Crystal record: Sn5Ge4Si3 (Cm)

The starting structure is that of Ge (P6_3/mmc), with 5/12 of the Ge replaced by Sn and 1/4 of the Ge replaced by Si in one ordered arrangement.

r2SCAN: meta-GGA DFT, gave the structure
HSE06: hybrid DFT, relaxed for itself
PBEsol: plane-wave DFT, relaxed for itself

Computing times, on virtual CPUs of a shared AMD EPYC server
Method | k-points | One run
r2SCAN | 8×8×3 | 3.9 min on 1 CPU
PBEsol | 8×8×3 | 2.5 min on 1 CPU
r2SCAN+SOC | 8×8×3 | 2.3 min on 6 CPUs
HSE06 | 8×8×3 | 79 s on 12 CPUs
HSEsol | 8×8×3 | 2.2 min on 12 CPUs
One run is the wall time to compute the 12-atom cell from scratch, at fixed geometry with those k-points, plus any analysis of its bands, orbitals and charges, which differs between methods.

The hardness isn't simulated, but is estimated as 0.151 times the shear modulus, by Teter's empirical rule. In tests on known covalent crystals, that was typically within 20% of the measured hardness, and at times 50% off. It leaves out the hardening of real samples by alloying, dopants and other defects. HSE06 tends to make a metal's bands too wide and its moments too large, so a GGA is often nearer to measurement.

The crystal is monoclinic (Cm). Its primitive cell in extended XYZ format, in Å:
12
Lattice="0 -4.2093 0 -7.8786 2.1046 0.0043 2.7831 0 -9.7417" pbc="T T T"
Si -0.911 -2.105 -0.885
Si -4.191 0 -8.991
Si -2.451 -2.105 -5.534
Ge -0.31 -2.105 -9.474
Ge -2.574 0 -4.182
Ge -6.465 -2.105 -3.441
Ge -0.814 0 -2.292
Sn -4.555 0 -0.299
Sn -4.975 0 -3.006
Sn -4.283 -2.105 -7.43
Sn -0.258 -2.105 -6.872
Sn 1.215 0 -6.018

At 0 K, r2SCAN finds no imaginary vibration at the zone centre. In r2SCAN it is unstable against its elements.

Property | r2SCAN | HSE06 | PBEsol
Formation energy (eV/atom) | 0.151 | 0.153 | 0.135
Volume per atom (Å³) | 26.92 | 26.86 | 26.65
Bulk modulus (GPa) | n/a | n/a | 57
Vickers hardness estimate (GPa) | n/a | n/a | 4.5

It has no band gap in r2SCAN. It has none in HSE06 either.